Relaxed structures: Sn2GeSiO8

Biaxial strain was applied to Sn2GeSiO8 in the (001) plane. Positive strain is tensile. Indices refer to the conventional cell of the ordered crystal (Pm). The atoms and the rest of the lattice relaxed, so that the only stress is the imposed one.

Sn2GeSiO8 (Pm), -3% biaxial strain in the (001) plane, relaxed in PBEsol (VASP):
{"group": "Pm", "cell": {"a": 4.369, "b": 2.925, "c": 9.482, "beta": 90.42}, "sites": [["Ge", "1b", 0.5, 0.5, 0.7681], ["O", "1a", 0.2588, 0, 0.1332], ["O", "1a", 0.3026, 0, 0.6817], ["O", "1a", 0.7183, 0, 0.8528], ["O", "1a", 0.7247, 0, 0.3302], ["O", "1b", 0.197, 0.5, 0.9103], ["O", "1b", 0.2274, 0.5, 0.4131], ["O", "1b", 0.77, 0.5, 0.6101], ["O", "1b", 0.8088, 0.5, 0.0681], ["Si", "1a", 0.9978, 0, 0.9894], ["Sn", "1a", 0.9988, 0, 0.5115], ["Sn", "1b", 0.4959, 0.5, 0.2316]]}

Sn2GeSiO8 (Pm), +3% biaxial strain in the (001) plane, relaxed in PBEsol (VASP):
{"group": "Pm", "cell": {"a": 4.639, "b": 3.106, "c": 8.854, "beta": 90.49}, "sites": [["Ge", "1b", 0.504, 0.5, 0.7664], ["O", "1a", 0.277, 0, 0.1266], ["O", "1a", 0.3339, 0, 0.6692], ["O", "1a", 0.6826, 0, 0.3423], ["O", "1a", 0.709, 0, 0.8624], ["O", "1b", 0.1862, 0.5, 0.4016], ["O", "1b", 0.1864, 0.5, 0.8995], ["O", "1b", 0.7938, 0.5, 0.6181], ["O", "1b", 0.8357, 0.5, 0.0803], ["Si", "1a", 0.0009, 0, 0.9904], ["Sn", "1a", 0.9969, 0, 0.5116], ["Sn", "1b", 0.4937, 0.5, 0.2316]]}

Sn2GeSiO8 (Pm), +3% biaxial strain in the (001) plane, other dimensions held, relaxed in PBEsol (VASP):
{"group": "Pm", "cell": {"a": 4.639, "b": 3.106, "c": 9.166, "beta": 90.48}, "sites": [["Ge", "1b", 0.504, 0.5, 0.7671], ["O", "1a", 0.2742, 0, 0.1277], ["O", "1a", 0.3303, 0, 0.6727], ["O", "1a", 0.6855, 0, 0.3391], ["O", "1a", 0.7127, 0, 0.8603], ["O", "1b", 0.1891, 0.5, 0.4043], ["O", "1b", 0.1897, 0.5, 0.9025], ["O", "1b", 0.7919, 0.5, 0.6163], ["O", "1b", 0.8315, 0.5, 0.077], ["Si", "1a", 0.001, 0, 0.9902], ["Sn", "1a", 0.9967, 0, 0.5117], ["Sn", "1b", 0.4933, 0.5, 0.2312]]}
